Relaxed structures: LiInSe2

One point defect at a time was put into LiInSe2: In vacancy; Li-on-In antisite. The perfect cell has 32 atoms. Its lattice was held, and the atoms relaxed.

A neutral In vacancy in LiInSe2 (Pna21), 32-atom cell, spin-polarized, relaxed in PBE (GPAW):
31
Lattice="-7.3262 0 -6.924 7.3262 0 -6.924 0 -8.5557 -6.924" pbc="T T T"
Li -0.676 -5.359 -17.442
Se 0.588 -7.399 -16.439
Li 0.655 -3.323 -13.879
In 0.541 -7.224 -13.792
In -3.212 -5.341 -13.765
Se 2.996 -4.157 -12.993
Se -0.425 -1.141 -13.004
Se -4.321 -7.526 -12.879
Se 2.981 -6.559 -12.945
Se -0.776 -5.18 -12.873
Li 2.98 -7.407 -10.418
In 3.001 -3.429 -10.417
In -4.179 -3.282 -10.353
In -0.555 -1.047 -10.372
Li -4.278 -7.461 -10.253
Li -0.645 -5.327 -10.3
Se 4.24 -1.196 -9.668
Se 0.578 -7.48 -9.56
Se -6.704 -3.28 -9.555
Se -3.077 -0.989 -9.618
Se -2.988 -5.372 -9.471
Se 0.58 -3.225 -9.458
Se 4.288 -5.47 -9.444
Li 4.646 -1.531 -7.155
Li -2.814 -0.667 -7.111
In 0.541 -7.394 -6.922
Li 0.576 -3.25 -6.896
Se -0.752 -5.312 -6.204
Se 3 -3.115 -6.074
Se -0.475 -0.986 -6.131
In -0.558 -1.107 -3.5

A neutral Li-on-In antisite in LiInSe2 (Pna21), 32-atom cell, spin-polarized, relaxed in PBE (GPAW):
32
Lattice="-7.3262 0 -6.924 7.3262 0 -6.924 0 -8.5557 -6.924" pbc="T T T"
Li -0.641 -5.341 -17.339
Se 0.592 -7.448 -16.476
Li 4.229 -5.372 -13.913
In -3.08 -5.343 -13.864
Li 0.697 -3.231 -13.853
In 0.637 -7.499 -13.832
Se -4.281 -7.508 -12.976
Se 3.056 -7.464 -12.953
Se -0.604 -5.322 -12.99
Se 3.127 -3.219 -13.024
Se -0.561 -1.106 -13.024
Li -4.272 -7.463 -10.376
Li 3.018 -7.506 -10.407
Li -0.676 -5.34 -10.396
In -4.209 -3.27 -10.41
In 3.074 -3.181 -10.449
In -0.576 -1.079 -10.389
Se 0.587 -7.439 -9.556
Se 4.242 -5.375 -9.567
Se -3.063 -5.382 -9.528
Se -6.701 -3.239 -9.525
Se 0.612 -3.244 -9.505
Se -3.057 -1.057 -9.53
Se 4.279 -1.04 -9.486
In 0.549 -7.413 -6.908
Li 0.596 -3.253 -6.904
Li -3.061 -1.086 -6.938
Li 4.298 -1.018 -6.896
Se -0.671 -5.314 -6.054
Se 3.057 -3.154 -6.123
Se -0.62 -1.112 -6.096
In -0.579 -1.071 -3.463
